Relaxed structures: NbS3

In NbS3, one Nb atom in 8 (site 2 of 2) was replaced by Ti or W. All runs used one cell of 32 atoms, in which the atoms and the lattice relaxed.

NbS3 (P-1), relaxed in rVV10:
{"group": "P-1", "cell": {"a": 5.043, "b": 6.846, "c": 9.229, "alpha": 90.07, "beta": 96.59, "gamma": 90.02}, "sites": [["Nb", "2i", 0.2166, 0.0977, 0.3433], ["Nb", "2i", 0.2195, 0.6487, 0.3524], ["S", "2i", 0.0197, 0.6229, 0.8152], ["S", "2i", 0.0312, 0.1331, 0.8383], ["S", "2i", 0.2591, 0.3663, 0.5438], ["S", "2i", 0.2638, 0.8853, 0.5629], ["S", "2i", 0.3722, 0.8677, 0.1534], ["S", "2i", 0.3844, 0.3764, 0.1828]]}

NbS3 (P-1), relaxed in HSE06+D3(BJ):
{"group": "P-1", "cell": {"a": 4.888, "b": 6.653, "c": 8.92, "alpha": 90.03, "beta": 96.9, "gamma": 90.05}, "sites": [["Nb", "2i", 0.2137, 0.0969, 0.3409], ["Nb", "2i", 0.2174, 0.6495, 0.3509], ["S", "2i", 0.0266, 0.6222, 0.8167], ["S", "2i", 0.0409, 0.1339, 0.8412], ["S", "2i", 0.2596, 0.3656, 0.5446], ["S", "2i", 0.2652, 0.8862, 0.5648], ["S", "2i", 0.3652, 0.8672, 0.1474], ["S", "2i", 0.3818, 0.3769, 0.1801]]}

Ti substituting for Nb (site 2 of 2) in NbS3 (P-1), 1 in 8, relaxed in r2SCAN+D3(BJ):
32
Lattice="4.9776 6.7231 0.0299 4.9779 -6.7233 0.0047 -3.875 0.017 -9.0407" pbc="T T T"
S 2.805 -4.153 -7.452
S -2.176 -0.869 -7.541
S 5.755 -0.875 -7.475
S 0.779 2.584 -7.491
S 2.804 2.578 -7.519
S 0.779 -4.147 -7.422
S 0.776 -0.867 -7.412
S 2.803 -0.861 -7.446
Nb 6.775 0.801 -5.913
Nb 1.797 0.906 -5.93
Ti 1.802 -2.512 -5.839
Nb 1.802 4.21 -5.823
S 4.284 0.85 -5.08
S -0.694 0.852 -5.097
S 4.302 -2.513 -4.904
S 4.269 4.21 -4.892
S 1.795 -4.236 -4.061
S 1.795 -0.791 -4.056
S 6.772 -0.769 -3.989
S 1.794 2.464 -3.998
Nb -0.692 -0.663 -3.15
Nb 4.276 -4.365 -3.138
Nb 4.276 -0.666 -3.132
Nb 4.285 2.356 -3.126
S 5.294 4.205 -1.651
S 3.269 -2.518 -1.647
S 5.283 -2.518 -1.643
S 3.28 4.205 -1.626
S 0.335 0.849 -1.449
S 3.287 0.846 -1.391
S 5.313 0.837 -1.432
S 8.265 0.839 -1.374

Ti substituting for Nb (site 2 of 2) in NbS3 (P-1), 1 in 8, relaxed in rVV10:
32
Lattice="5.0315 6.8197 0.0616 5.032 -6.8201 0.036 -3.974 0.0172 -9.1252" pbc="T T T"
S -2.185 -0.884 -7.627
S 0.758 2.622 -7.561
S 2.852 2.617 -7.566
S 0.758 -4.212 -7.47
S 2.851 -4.216 -7.478
S 0.754 -0.876 -7.461
S 2.846 -0.871 -7.476
S 5.786 -0.889 -7.516
Nb 1.797 0.939 -5.981
Ti 1.8 -2.546 -5.891
Nb 6.828 0.787 -5.933
Nb 1.799 4.274 -5.874
S -0.727 0.863 -5.129
S 4.305 0.86 -5.08
S 4.323 -2.548 -4.909
S 4.287 4.272 -4.897
S 1.783 -4.291 -4.09
S 1.783 -0.809 -4.083
S 6.814 -0.781 -3.977
S 1.782 2.5 -4.02
Nb -0.735 -0.68 -3.161
Nb 4.284 -4.422 -3.118
Nb 4.284 -0.682 -3.111
Nb 4.297 2.396 -3.107
S 3.253 -2.555 -1.605
S 5.302 -2.555 -1.593
S 3.269 4.265 -1.581
S 5.317 4.265 -1.606
S 5.335 0.848 -1.394
S 0.303 0.862 -1.443
S 3.249 0.859 -1.376
S 8.28 0.851 -1.327

W substituting for Nb (site 2 of 2) in NbS3 (P-1), 1 in 8, relaxed in r2SCAN+D3(BJ):
32
Lattice="4.9474 6.7234 0.0413 4.9485 -6.7242 0.0037 -3.861 0.0089 -9.04" pbc="T T T"
S -2.122 -0.865 -7.639
S 5.684 -0.872 -7.577
S 0.732 -0.934 -7.539
S 2.832 -0.933 -7.547
S 2.797 2.53 -7.362
S 0.77 -4.118 -7.314
S 2.795 -4.12 -7.322
S 0.766 2.535 -7.346
Nb 1.782 0.644 -5.935
Nb 6.729 0.658 -5.913
Nb 1.785 4.384 -5.858
W 1.783 -2.347 -5.826
S -0.694 0.777 -5.086
S 4.25 0.779 -5.063
S 4.211 -2.453 -4.908
S 4.295 4.27 -4.886
S 1.776 -4.232 -4.153
S 1.777 2.466 -4.121
S 1.776 -0.783 -3.958
S 6.726 -0.773 -3.931
Nb 4.245 -4.364 -3.175
Nb 4.246 2.359 -3.151
Nb -0.702 -0.655 -3.097
Nb 4.251 -0.656 -3.077
S 5.258 -2.544 -1.665
S 3.243 -2.537 -1.64
S 3.239 4.185 -1.628
S 5.254 4.182 -1.632
S 0.329 0.892 -1.441
S 3.259 0.878 -1.368
S 5.279 0.885 -1.416
S 8.206 0.888 -1.346

W substituting for Nb (site 2 of 2) in NbS3 (P-1), 1 in 8, relaxed in rVV10:
32
Lattice="5.0121 6.8212 0.0687 5.0143 -6.823 0.0298 -3.9602 0.0088 -9.1512" pbc="T T T"
S -2.156 -0.878 -7.738
S 0.73 -0.943 -7.624
S 2.864 -0.943 -7.623
S 5.747 -0.885 -7.63
S 0.77 -4.182 -7.402
S 2.828 -4.183 -7.397
S 0.766 2.572 -7.433
S 2.83 2.566 -7.438
Nb 1.788 0.657 -5.992
W 1.789 -2.382 -5.882
Nb 6.802 0.67 -5.942
Nb 1.792 4.442 -5.915
S -0.725 0.789 -5.137
S 4.285 0.789 -5.088
S 4.247 -2.491 -4.934
S 4.325 4.33 -4.912
S 1.775 -4.294 -4.185
S 1.775 2.502 -4.152
S 1.774 -0.792 -3.986
S 6.789 -0.789 -3.937
Nb 4.271 -4.425 -3.174
Nb 4.271 2.395 -3.151
Nb -0.742 -0.668 -3.123
Nb 4.276 -0.669 -3.076
S 3.246 -2.575 -1.617
S 5.292 -2.583 -1.637
S 3.241 4.244 -1.606
S 5.287 4.24 -1.605
S 0.301 0.905 -1.445
S 3.246 0.892 -1.36
S 5.315 0.899 -1.393
S 8.26 0.9 -1.311

W substituting for Nb (site 2 of 2) in NbS3 (P-1), 1 in 8, relaxed in HSE06+D3(BJ):
32
Lattice="4.8421 6.6322 0.0406 4.8423 -6.6323 -0.0031 -3.7727 0.0039 -8.8149" pbc="T T T"
S -2.034 -0.866 -7.486
S 0.668 -0.921 -7.4
S 2.818 -0.919 -7.41
S 5.515 -0.873 -7.429
S 0.737 -4.062 -7.177
S 2.744 -4.065 -7.199
S 0.728 2.503 -7.199
S 2.744 2.497 -7.232
Nb 1.743 0.628 -5.826
Nb 6.585 0.64 -5.803
W 1.744 -2.314 -5.714
Nb 1.747 4.324 -5.733
S -0.678 0.765 -4.971
S 4.159 0.765 -4.95
S 4.123 -2.421 -4.794
S 4.202 4.212 -4.767
S 1.737 -4.185 -4.055
S 1.739 2.422 -4.017
S 1.739 -0.763 -3.854
S 6.583 -0.758 -3.825
Nb 4.154 -4.308 -3.079
Nb 4.157 2.322 -3.052
Nb -0.683 -0.644 -2.992
Nb 4.161 -0.646 -2.978
S 3.161 -2.506 -1.564
S 5.164 -2.515 -1.593
S 5.161 4.119 -1.558
S 3.158 4.125 -1.547
S 0.362 0.883 -1.373
S 5.207 0.874 -1.352
S 3.203 0.868 -1.262
S 8.042 0.88 -1.244
